Relaxed structures: TiTa4

In TiTa4, every Ta atom was replaced by Zr, Nb or W. Each began in the structure of TiTa4, and the atoms and the lattice relaxed within its symmetry.

TiTa4 (R-3m), relaxed in TM (VASP):
{"group": "R-3m", "cell": {"a": 4.647, "c": 14.184}, "sites": [["Ta", "6c", 0, 0, 0.2015], ["Ta", "6c", 0, 0, 0.399], ["Ti", "3a", 0, 0, 0]]}

TiZr4 (R-3m), unstable to distortion according to a learned potential, relaxed in r2SCAN (our DFT code):
{"group": "R-3m", "cell": {"a": 4.966, "c": 15.313}, "sites": [["Ti", "3a", 0, 0, 0], ["Zr", "6c", 0, 0, 0.1976], ["Zr", "6c", 0, 0, 0.3944]]}

TiZr4 (R-3m), unstable to distortion according to a learned potential, relaxed in TM (VASP):
{"group": "R-3m", "cell": {"a": 4.951, "c": 15.185}, "sites": [["Ti", "3a", 0, 0, 0], ["Zr", "6c", 0, 0, 0.1965], ["Zr", "6c", 0, 0, 0.3956]]}

TiZr4 (R-3m), unstable to distortion according to a learned potential, relaxed in r2SCAN+SOC (our DFT code):
{"group": "R-3m", "cell": {"a": 4.964, "c": 15.318}, "sites": [["Ti", "3a", 0, 0, 0], ["Zr", "6c", 0, 0, 0.1979], ["Zr", "6c", 0, 0, 0.3941]]}

TiZr4 (R-3m), unstable to distortion according to a learned potential, relaxed in HSE06 (our DFT code):
{"group": "R-3m", "cell": {"a": 4.918, "c": 15.68}, "sites": [["Ti", "3a", 0, 0, 0], ["Zr", "6c", 0, 0, 0.2029], ["Zr", "6c", 0, 0, 0.3904]]}

TiNb4 (R-3m), relaxed in r2SCAN (our DFT code):
{"group": "R-3m", "cell": {"a": 4.705, "c": 13.949}, "sites": [["Nb", "6c", 0, 0, 0.2048], ["Nb", "6c", 0, 0, 0.4007], ["Ti", "3a", 0, 0, 0]]}

TiNb4 (R-3m), relaxed in TM (VASP):
{"group": "R-3m", "cell": {"a": 4.676, "c": 13.963}, "sites": [["Nb", "6c", 0, 0, 0.2042], ["Nb", "6c", 0, 0, 0.4008], ["Ti", "3a", 0, 0, 0]]}

TiNb4 (R-3m), relaxed in r2SCAN+SOC (our DFT code):
{"group": "R-3m", "cell": {"a": 4.705, "c": 13.945}, "sites": [["Nb", "6c", 0, 0, 0.2048], ["Nb", "6c", 0, 0, 0.4007], ["Ti", "3a", 0, 0, 0]]}

TiNb4 (R-3m), relaxed in HSE06 (our DFT code):
{"group": "R-3m", "cell": {"a": 4.708, "c": 13.825}, "sites": [["Nb", "6c", 0, 0, 0.2056], ["Nb", "6c", 0, 0, 0.4011], ["Ti", "3a", 0, 0, 0]]}

TiW4 (R-3m), relaxed in r2SCAN (our DFT code):
{"group": "R-3m", "cell": {"a": 4.461, "c": 13.768}, "sites": [["Ti", "3a", 0, 0, 0], ["W", "6c", 0, 0, 0.2039], ["W", "6c", 0, 0, 0.4014]]}

TiW4 (R-3m), relaxed in LDA (VASP):
{"group": "R-3m", "cell": {"a": 4.409, "c": 13.581}, "sites": [["Ti", "3a", 0, 0, 0], ["W", "6c", 0, 0, 0.2033], ["W", "6c", 0, 0, 0.4011]]}

TiW4 (R-3m), relaxed in TM (VASP):
{"group": "R-3m", "cell": {"a": 4.46, "c": 13.742}, "sites": [["Ti", "3a", 0, 0, 0], ["W", "6c", 0, 0, 0.2034], ["W", "6c", 0, 0, 0.4012]]}

TiW4 (R-3m), relaxed in r2SCAN+SOC (our DFT code):
{"group": "R-3m", "cell": {"a": 4.463, "c": 13.759}, "sites": [["Ti", "3a", 0, 0, 0], ["W", "6c", 0, 0, 0.2037], ["W", "6c", 0, 0, 0.4014]]}

TiW4 (R-3m), relaxed in HSE06 (our DFT code):
{"group": "R-3m", "cell": {"a": 4.45, "c": 13.77}, "sites": [["Ti", "3a", 0, 0, 0], ["W", "6c", 0, 0, 0.2044], ["W", "6c", 0, 0, 0.4016]]}

TiW4 (R-3m), held on the lattice of TiTa4, relaxed in r2SCAN (our DFT code):
{"group": "R-3m", "cell": {"a": 4.661, "c": 14.205}, "sites": [["Ti", "3a", 0, 0, 0], ["W", "6c", 0, 0, 0.2056], ["W", "6c", 0, 0, 0.4021]]}

TiW4 (R-3m), held on the lattice of TiTa4, relaxed in PBEsol (our DFT code):
{"group": "R-3m", "cell": {"a": 4.625, "c": 14.093}, "sites": [["Ti", "3a", 0, 0, 0], ["W", "6c", 0, 0, 0.2048], ["W", "6c", 0, 0, 0.4019]]}

TiW4 (R-3m), held on the lattice of TiTa4, relaxed in LDA (VASP):
{"group": "R-3m", "cell": {"a": 4.595, "c": 13.961}, "sites": [["Ti", "3a", 0, 0, 0], ["W", "6c", 0, 0, 0.2048], ["W", "6c", 0, 0, 0.4018]]}

TiW4 (R-3m), held on the lattice of TiTa4, relaxed in TM (VASP):
{"group": "R-3m", "cell": {"a": 4.647, "c": 14.18}, "sites": [["Ti", "3a", 0, 0, 0], ["W", "6c", 0, 0, 0.2048], ["W", "6c", 0, 0, 0.4019]]}

TiW4 (R-3m), held on the lattice of TiTa4, relaxed in r2SCAN+SOC (our DFT code):
{"group": "R-3m", "cell": {"a": 4.659, "c": 14.206}, "sites": [["Ti", "3a", 0, 0, 0], ["W", "6c", 0, 0, 0.2053], ["W", "6c", 0, 0, 0.4021]]}

TiW4 (R-3m), held on the lattice of TiTa4, relaxed in HSE06 (our DFT code):
{"group": "R-3m", "cell": {"a": 4.663, "c": 14.248}, "sites": [["Ti", "3a", 0, 0, 0], ["W", "6c", 0, 0, 0.2063], ["W", "6c", 0, 0, 0.4022]]}
